Relaxed structures: PbSn3O4

Sheets with different numbers of (001) layers were taken from layered PbSn3O4, stacked as in the bulk. Indices refer to the conventional cell of the ordered crystal (Amm2). On the tetragonal axes of the simpler crystal in which Sn and Pb aren't told apart, (001) is of the type {001}. Each sheet stands free in vacuum, and its atoms and in-plane lattice relaxed.

PbSn3O4 (Amm2), relaxed in PBE+D3(BJ) (VASP):
{"group": "Amm2", "cell": {"a": 3.942, "b": 7.625, "c": 9.644}, "sites": [["O", "2b", 0.5, 0, 0.2576], ["O", "2b", 0.5, 0, 0.7422], ["O", "4d", 0, 0.2399, 0.7574], ["Pb", "2a", 0, 0, 0.1196], ["Sn", "2a", 0, 0, 0.6299], ["Sn", "4e", 0.5, 0.2489, 0.8679]]}

A sheet of PbSn3O4 (Amm2), 1 layer, relaxed in PBE+D3(BJ) (VASP):
8
Lattice="7.2837 0 0 0 4.082 0 0 0 15.3947" pbc="T T F"
Sn 1.808 2.041 6.461
Sn 5.476 2.041 6.461
O 1.759 0 7.503
O 5.524 0 7.503
O 3.642 2.041 7.717
O 0 2.041 7.775
Sn 0 0 8.783
Pb 3.642 0 8.895

A sheet of PbSn3O4 (Amm2), 2 layers, relaxed in PBE+D3(BJ) (VASP):
16
Lattice="7.4967 0 0 0 3.9889 0 0 0 20.2159" pbc="T T F"
Sn 1.846 1.994 6.415
Sn 5.651 1.994 6.415
O 1.793 0 7.509
O 5.704 0 7.509
O 3.748 1.994 7.568
O 0 1.994 7.712
Sn 0 0 8.741
Pb 3.748 0 8.825
Sn 1.881 1.994 11.338
Sn 5.615 1.994 11.338
O 1.934 0 12.429
O 5.563 0 12.429
O 0 1.994 12.513
O 3.748 1.994 12.61
Pb 0 0 13.749
Sn 3.748 0 13.663
